Relaxed structures: YCu4Al2

In YCu4Al2, every Al atom was replaced by Si, Zn or Ga. Each began in the structure of YCu4Al2, and the atoms and the lattice relaxed within its symmetry.

YCu4Al2 (I4/mmm), relaxed in r2SCAN+SOC:
{"group": "I4/mmm", "cell": {"a": 6.354, "c": 5.105}, "sites": [["Al", "4d", 0, 0.5, 0.25], ["Cu", "8h", 0.1902, 0.1902, 0.5], ["Y", "2a", 0, 0, 0]]}

YCu4Si2 (I4/mmm), relaxed in PBEsol:
{"group": "I4/mmm", "cell": {"a": 6.246, "c": 4.94}, "sites": [["Cu", "8h", 0.1924, 0.1924, 0.5], ["Si", "4d", 0, 0.5, 0.25], ["Y", "2a", 0, 0, 0]]}

YCu4Si2 (I4/mmm), relaxed in r2SCAN+SOC:
{"group": "I4/mmm", "cell": {"a": 6.268, "c": 4.967}, "sites": [["Cu", "8h", 0.1919, 0.1919, 0.5], ["Si", "4d", 0, 0.5, 0.25], ["Y", "2a", 0, 0, 0]]}

YCu4Zn2 (I4/mmm), relaxed in r2SCAN+SOC:
{"group": "I4/mmm", "cell": {"a": 6.394, "c": 4.943}, "sites": [["Cu", "8h", 0.1897, 0.1897, 0.5], ["Y", "2a", 0, 0, 0], ["Zn", "4d", 0, 0.5, 0.25]]}

YCu4Ga2 (I4/mmm), relaxed in r2SCAN+SOC:
{"group": "I4/mmm", "cell": {"a": 6.372, "c": 5.042}, "sites": [["Cu", "8h", 0.1893, 0.1893, 0.5], ["Ga", "4d", 0, 0.5, 0.25], ["Y", "2a", 0, 0, 0]]}

YCu4Ga2 (I4/mmm), held on the lattice of YCu4Al2, relaxed in r2SCAN:
{"group": "I4/mmm", "cell": {"a": 6.354, "c": 5.105}, "sites": [["Cu", "8h", 0.1893, 0.1893, 0.5], ["Ga", "4d", 0, 0.5, 0.25], ["Y", "2a", 0, 0, 0]]}

YCu4Ga2 (I4/mmm), held on the lattice of YCu4Al2, relaxed in PBEsol:
{"group": "I4/mmm", "cell": {"a": 6.327, "c": 5.075}, "sites": [["Cu", "8h", 0.1899, 0.1899, 0.5], ["Ga", "4d", 0, 0.5, 0.25], ["Y", "2a", 0, 0, 0]]}

YCu4Ga2 (I4/mmm), held on the lattice of YCu4Al2, relaxed in r2SCAN+SOC:
{"group": "I4/mmm", "cell": {"a": 6.354, "c": 5.105}, "sites": [["Cu", "8h", 0.1892, 0.1892, 0.5], ["Ga", "4d", 0, 0.5, 0.25], ["Y", "2a", 0, 0, 0]]}
